Computed properties of Na2TiCrSe4 (P2/m)

The starting structure is a calculated one from the Alexandria database (agm004811055).

Our DFT code relaxed the cell in r2SCAN, with our DFT code's soft PAW datasets, plane waves to 500 eV, Gaussian smearing of 0.1 eV. That geometry also served for r2SCAN+SOC (VASP). A copy was also relaxed with PBEsol (our DFT code).

Computing times, on virtual CPUs of a shared AMD EPYC server
Method | k-points | One run
r2SCAN (our DFT code) | 6×10×5 | 2.5 min on 2 CPUs
PBEsol (our DFT code) | 6×10×5 | 2.3 min on 1 CPU
r2SCAN+SOC (VASP) | 6×10×5 | not given
r2SCAN+rVV10 (our DFT code) | 6×10×5 | 2 min on 2 CPUs
TM (VASP) | 6×10×5 | not given
HSE06 (our DFT code) | 5×8×4 | 2.3 min on 8 CPUs
PBEsol+DMFT (w2dynamics) | 10×6×6 | not given
One run is the wall time to compute the 8-atom cell from scratch, at fixed geometry with those k-points, plus any analysis of its bands, orbitals and charges, which differs between methods. DMFT's k-points and times are for primitive cells, which can have fewer atoms, and one run covers its bands and all the iterations of its loop.

The density of states is a broadened average over interpolated bands, and can be 20% or more from the value at the Fermi level itself. Bulk Na2TiCrSe4 was computed with parallel spins. At its relaxed geometry under PBEsol, the lower of two antiparallel starts ends within 15 meV per magnetic atom, so the true order is left open.

The crystal is monoclinic (P2/m). Its primitive cell in extended XYZ format, in Å:
8
Lattice="6.5888 0 -0.0143 0 3.7826 0 -2.1738 0 6.8082" pbc="T T T"
Na 0 0 0
Na 3.294 1.891 -0.007
Ti 2.207 0 3.397
Cr -1.087 1.891 3.404
Se -0.012 0 4.804
Se 4.427 0 1.989
Se 1.074 1.891 1.974
Se 3.34 1.891 4.82

Formation energy (eV/atom): r2SCAN gives −1.241, PBEsol gives −0.958
Spin moment per atom (μB): r2SCAN gives 0.50, PBEsol gives 0.50, r2SCAN+SOC gives 0.50
Volume per atom (Å³): r2SCAN gives 21.20, PBEsol gives 20.55
Bulk modulus (GPa): PBEsol gives 51
Density of states at E_F (states/eV per atom): r2SCAN gives 0.19, PBEsol gives 0.43, r2SCAN+SOC gives 0.38
Shear modulus (GPa): PBEsol gives 28

It has no band gap in r2SCAN, and the states at the Fermi level are mainly Ti d. With 8×13×7 k-points in place of 6×10×5, r2SCAN gives a density of states at E_F of 0.29 states/eV per atom. Dynamical mean-field theory (PBEsol+DMFT in w2dynamics; U = 4.5 eV and J = 0.7 eV on Cr d; U = 3.7 eV and J = 0.57 eV on Ti d; a static U of 3 eV on Se p) describes the paramagnet at 600 K. Such results depend on U and J, and some true Mott insulators stay metals. The paramagnet is a bad metal, in which d electrons of Cr scatter too strongly to form quasiparticles, so it has no mass enhancement. It has unscreened d moments of up to 3.5 μB.

At 0 K, r2SCAN finds no imaginary vibration at the zone centre.